Orthorhombic Pb4Sn2Bi2O13 from first principles

Pb4Sn2Bi2O13 was built from Pb4Hf2Sb2O13 (Imm2) by replacing Hf by Sn, then replacing Sb by Bi.

Method
The geometry is from PBEsol (Quantum ESPRESSO, 80 Ry cutoff) under symmetry constraints. Single-point runs followed with the hybrid HSE06 (VASP).

Computing times, on virtual CPUs of a shared server
Method | k-points | One run
PBEsol (Quantum ESPRESSO) | 4×4×4 | 4 min on 16 CPUs
mBJ (VASP) | 4×4×4 | not given
HSE06 (VASP) | 2×2×2 | not given
One run is the wall time to compute the 21-atom cell from scratch, at fixed geometry with those k-points, plus any analysis of its bands, orbitals and charges, which differs between methods.

Spin-orbit coupling is left out of the properties listed below, though the crystal holds Bi and Pb.

Structure
The crystal is orthorhombic (Imm2). Its primitive cell in extended XYZ format, in Å:
21
Lattice="-3.86 3.7997 5.4088 3.86 -3.7997 5.4088 3.86 3.7997 -5.4088" pbc="T T T"
O 0 0 0.814
O 0 0 7.206
O 1.571 6.03 -1.344
O 2.289 -2.231 4.065
O 1.571 1.569 -1.344
O 2.289 2.231 4.065
O 3.86 0 4.613
O 0 3.8 3.586
O 2.307 1.555 6.754
O 1.553 2.245 1.345
O 2.307 -1.555 6.754
O 1.553 5.355 1.345
O 0 0 4.058
Bi -1.925 3.8 2.701
Bi 1.925 3.8 2.701
Sn 0 5.695 0.002
Sn 0 1.904 0.002
Pb 3.86 1.909 -0.006
Pb 0 1.89 5.403
Pb 1.916 0 2.711
Pb 1.944 3.8 -2.698

Stability
At 0 K, the machine-learned potential SevenNet-l3i5 finds a vibration that is very soft or unstable.

Properties
Band gap (eV): PBEsol gives 0.89, HSE06 gives 1.96
Formation energy (eV/atom): PBEsol gives −1.237
Volume per atom (Å³): PBEsol gives 15.11
Harmonic-mean electron mass (m_e): PBEsol gives 0.474

In PBEsol the gap is indirect; the valence edge is mainly O p and Pb s. Local-orbital optB88-vdW in the program SIESTA disagrees on the harmonic-mean electron mass, giving 0.829 m_e. PBE in the program VASP disagrees on the harmonic-mean electron mass, giving 0.615 m_e.